Relaxed structures: Ru3ZnSi2

In Ru3ZnSi2, a fraction x of the Si atoms was replaced by Ge. Every composition used one cell of 12 atoms with 4 of these sites, and the atoms and the lattice relaxed.

Ru3ZnSi2 (P4/mmm), relaxed in r2SCAN+SOC:
{"group": "P4/mmm", "cell": {"a": 2.916, "c": 8.957}, "sites": [["Ru", "1a", 0, 0, 0], ["Ru", "2g", 0, 0, 0.3148], ["Si", "2h", 0.5, 0.5, 0.169], ["Zn", "1d", 0.5, 0.5, 0.5]]}

Ru3ZnSi2 (P4/mmm), relaxed in HSE06:
{"group": "P4/mmm", "cell": {"a": 2.904, "c": 8.968}, "sites": [["Ru", "1a", 0, 0, 0], ["Ru", "2g", 0, 0, 0.3128], ["Si", "2h", 0.5, 0.5, 0.1684], ["Zn", "1d", 0.5, 0.5, 0.5]]}

Ru6Zn2Si3Ge (I4mm), relaxed in PBEsol:
{"group": "I4mm", "cell": {"a": 4.146, "c": 17.883}, "sites": [["Ge", "2a", 0, 0, 0.0839], ["Ru", "4b", 0, 0.5, 0.1598], ["Ru", "4b", 0, 0.5, 0.3415], ["Ru", "4b", 0, 0.5, 0.4985], ["Si", "2a", 0, 0, 0.4148], ["Si", "2a", 0, 0, 0.5859], ["Si", "2a", 0, 0, 0.9143], ["Zn", "2a", 0, 0, 0.2507], ["Zn", "2a", 0, 0, 0.7505]]}

Ru3ZnSiGe (I4/mmm), relaxed in r2SCAN+SOC:
{"group": "I4/mmm", "cell": {"a": 4.186, "c": 17.97}, "sites": [["Ge", "4e", 0, 0, 0.3343], ["Ru", "4d", 0, 0.5, 0.25], ["Ru", "8g", 0, 0.5, 0.0903], ["Si", "4e", 0, 0, 0.1631], ["Zn", "2a", 0, 0, 0], ["Zn", "2b", 0, 0, 0.5]]}

Ru3ZnSiGe (I4/mmm), relaxed in HSE06:
{"group": "I4/mmm", "cell": {"a": 4.167, "c": 17.998}, "sites": [["Ge", "4e", 0, 0, 0.334], ["Ru", "4d", 0, 0.5, 0.25], ["Ru", "8g", 0, 0.5, 0.0916], ["Si", "4e", 0, 0, 0.1631], ["Zn", "2a", 0, 0, 0], ["Zn", "2b", 0, 0, 0.5]]}

Ru6Zn2SiGe3 (I4mm), relaxed in PBEsol:
{"group": "I4mm", "cell": {"a": 4.201, "c": 17.941}, "sites": [["Ge", "2a", 0, 0, 0.0854], ["Ge", "2a", 0, 0, 0.4146], ["Ge", "2a", 0, 0, 0.5859], ["Ru", "4b", 0, 0.5, 0.1619], ["Ru", "4b", 0, 0.5, 0.3396], ["Ru", "4b", 0, 0.5, 0.4985], ["Si", "2a", 0, 0, 0.9127], ["Zn", "2a", 0, 0, 0.2505], ["Zn", "2a", 0, 0, 0.7508]]}

Ru3ZnGe2 (P4/mmm), relaxed in r2SCAN:
{"group": "P4/mmm", "cell": {"a": 2.999, "c": 9.021}, "sites": [["Ge", "2h", 0.5, 0.5, 0.1727], ["Ru", "1a", 0, 0, 0], ["Ru", "2g", 0, 0, 0.3233], ["Zn", "1d", 0.5, 0.5, 0.5]]}

Ru3ZnGe2 (P4/mmm), relaxed in PBEsol:
{"group": "P4/mmm", "cell": {"a": 2.99, "c": 8.981}, "sites": [["Ge", "2h", 0.5, 0.5, 0.1725], ["Ru", "1a", 0, 0, 0], ["Ru", "2g", 0, 0, 0.3241], ["Zn", "1d", 0.5, 0.5, 0.5]]}

Ru3ZnGe2 (P4/mmm), relaxed in r2SCAN+SOC:
{"group": "P4/mmm", "cell": {"a": 2.999, "c": 9.02}, "sites": [["Ge", "2h", 0.5, 0.5, 0.1726], ["Ru", "1a", 0, 0, 0], ["Ru", "2g", 0, 0, 0.3233], ["Zn", "1d", 0.5, 0.5, 0.5]]}

Ru3ZnGe2 (P4/mmm), relaxed in HSE06:
{"group": "P4/mmm", "cell": {"a": 2.986, "c": 9.037}, "sites": [["Ge", "2h", 0.5, 0.5, 0.1721], ["Ru", "1a", 0, 0, 0], ["Ru", "2g", 0, 0, 0.3206], ["Zn", "1d", 0.5, 0.5, 0.5]]}
